Relaxed structures: ZrFe2

One point defect at a time was put into ZrFe2: Fe vacancy; Fe-on-Zr antisite. The perfect cell has 24 atoms. Its lattice was held, and the atoms relaxed.

ZrFe2 (Fd-3m), spin-polarized, relaxed in PBE (VASP):
{"group": "Fd-3m", "origin": 2, "cell": {"a": 7.025}, "sites": [["Fe", "16c", 0, 0, 0], ["Zr", "8b", 0.125, 0.125, 0.625]]}

A neutral Fe vacancy in ZrFe2 (Fd-3m), 24-atom cell, spin-polarized, relaxed in PBE (VASP):
{"group": "R-3m", "cell": {"a": 9.935, "c": 12.167}, "sites": [["Fe", "9d", 0, 0.5, 0.5], ["Fe", "18f", 0, 0.2508, 0], ["Fe", "18h", 0.0821, 0.1641, 0.6667], ["Zr", "6c", 0, 0, 0.1246], ["Zr", "18h", 0, 0.5, 0.8755]]}

A neutral Fe-on-Zr antisite in ZrFe2 (Fd-3m), 24-atom cell, spin-polarized, relaxed in PBE (VASP):
{"group": "P-43m", "cell": {"a": 7.025}, "sites": [["Fe", "1a", 0, 0, 0], ["Fe", "4e", 0.375, 0.375, 0.375], ["Fe", "12i", 0.125, 0.125, 0.374], ["Zr", "3c", 0, 0.5, 0.5], ["Zr", "4e", 0.2392, 0.2392, 0.7608]]}
